Relaxed structures: PtNi5

Films of PtNi5 with (10-10) faces were cut to different thicknesses. Each has the bulk's composition, and bare surfaces. Indices refer to the conventional cell of the ordered crystal (P-3m1). On the cubic axes of the simpler crystal in which Ni and Pt aren't told apart, (10-10) is of the type {211}. The in-plane lattice was held at the bulk's, and all atoms relaxed.

PtNi5 (P-3m1), spin-polarized, relaxed in r2SCAN:
{"group": "P-3m1", "cell": {"a": 2.574, "c": 12.208}, "sites": [["Ni", "1a", 0, 0, 0], ["Ni", "2d", "1/3", "2/3", 0.1606], ["Ni", "2d", "1/3", "2/3", 0.6803], ["Pt", "1b", 0, 0, 0.5]]}

The (10-10) surface of PtNi5 (P-3m1), 4.4 Å film, spin-polarized, relaxed in r2SCAN:
12
Lattice="2.5738 0 0 0 12.2079 0 0 0 16.6933" pbc="T T F"
Ni 0 8.23 6.695
Ni 0 1.923 6.764
Pt 1.287 6.111 7.122
Ni 1.287 12.205 7.32
Ni 0 3.997 7.921
Ni 0 10.209 7.933
Ni 1.287 1.999 8.76
Ni 1.287 8.211 8.773
Ni 0 0.003 9.373
Pt 0 6.096 9.572
Ni 1.287 10.284 9.929
Ni 1.287 3.978 9.999

The (10-10) surface of PtNi5 (P-3m1), 4.4 Å film, spin-polarized, relaxed in PBEsol:
12
Lattice="2.5588 0 0 0 12.118 0 0 0 16.6933" pbc="T T F"
Ni 0 8.115 6.697
Ni 0 1.895 6.847
Pt 1.279 6.015 7.14
Ni 1.279 12.092 7.338
Ni 0 10.125 7.85
Ni 0 3.953 7.95
Ni 1.279 8.165 8.744
Ni 1.279 1.993 8.844
Ni 0 0.026 9.355
Pt 0 6.103 9.553
Ni 1.279 10.223 9.846
Ni 1.279 4.003 9.996

The (10-10) surface of PtNi5 (P-3m1), 6.6 Å film, spin-polarized, relaxed in r2SCAN:
18
Lattice="2.5738 0 0 0 12.2079 0 0 0 18.9092" pbc="T T F"
Ni 0 8.232 6.668
Ni 0 1.884 6.812
Pt 1.287 6.074 7.046
Ni 1.287 12.167 7.4
Ni 0 3.97 7.955
Ni 0 10.205 7.996
Ni 1.287 8.217 8.731
Ni 1.287 2.024 8.82
Ni 0 0 9.455
Pt 0 6.104 9.455
Ni 1.287 10.184 10.089
Ni 1.287 3.991 10.178
Ni 0 2.003 10.913
Ni 0 8.238 10.954
Ni 1.287 0.041 11.509
Pt 1.287 6.134 11.863
Ni 0 10.324 12.097
Ni 0 3.976 12.241

The (10-10) surface of PtNi5 (P-3m1), 6.6 Å film, spin-polarized, relaxed in PBEsol:
18
Lattice="2.5588 0 0 0 12.118 0 0 0 18.9092" pbc="T T F"
Ni 0 8.116 6.729
Ni 0 1.854 6.828
Pt 1.279 5.974 7.067
Ni 1.279 12.06 7.418
Ni 0 3.917 7.966
Ni 0 10.115 7.988
Ni 1.279 1.983 8.819
Ni 1.279 8.176 8.751
Ni 0 0 9.455
Pt 0 6.059 9.455
Ni 1.279 10.135 10.091
Ni 1.279 3.942 10.158
Ni 0 2.003 10.921
Ni 0 8.201 10.944
Ni 1.279 0.058 11.491
Pt 1.279 6.144 11.842
Ni 0 10.264 12.081
Ni 0 4.002 12.181

The (10-10) surface of PtNi5 (P-3m1), 8.9 Å film, spin-polarized, relaxed in r2SCAN:
24
Lattice="2.5738 0 0 0 12.2079 0 0 0 21.1252" pbc="T T F"
Ni 0 8.223 6.72
Ni 0 1.852 6.785
Pt 1.287 6.056 7.007
Ni 1.287 12.156 7.458
Ni 0 3.935 7.964
Ni 0 10.21 8.054
Ni 1.287 1.974 8.795
Ni 1.287 8.247 8.754
Pt 0 6.06 9.389
Ni 0 12.189 9.541
Ni 1.287 3.942 10.193
Ni 1.287 10.193 10.196
Ni 0 2.015 10.93
Ni 0 8.266 10.932
Ni 1.287 0.018 11.585
Pt 1.287 6.148 11.737
Ni 0 10.234 12.33
Ni 0 3.961 12.372
Ni 1.287 1.998 13.071
Ni 1.287 8.273 13.161
Ni 0 0.052 13.667
Pt 0 6.151 14.118
Ni 1.287 10.356 14.34
Ni 1.287 3.985 14.405

The (10-10) surface of PtNi5 (P-3m1), 8.9 Å film, spin-polarized, relaxed in PBEsol:
24
Lattice="2.5588 0 0 0 12.118 0 0 0 21.1252" pbc="T T F"
Ni 0 1.824 6.845
Ni 0 8.097 6.77
Pt 1.279 5.941 7.031
Ni 1.279 12.048 7.48
Ni 0 3.884 7.973
Ni 0 10.112 8.054
Ni 1.279 1.962 8.842
Ni 1.279 8.181 8.778
Pt 0 6.026 9.393
Ni 0 12.097 9.535
Ni 1.279 3.92 10.2
Ni 1.279 10.134 10.182
Ni 0 1.984 10.943
Ni 0 8.198 10.925
Ni 1.279 0.021 11.59
Pt 1.279 6.092 11.732
Ni 0 3.937 12.347
Ni 0 10.156 12.283
Ni 1.279 2.006 13.071
Ni 1.279 8.234 13.152
Ni 0 0.07 13.645
Pt 0 6.177 14.094
Ni 1.279 10.294 14.281
Ni 1.279 4.021 14.355
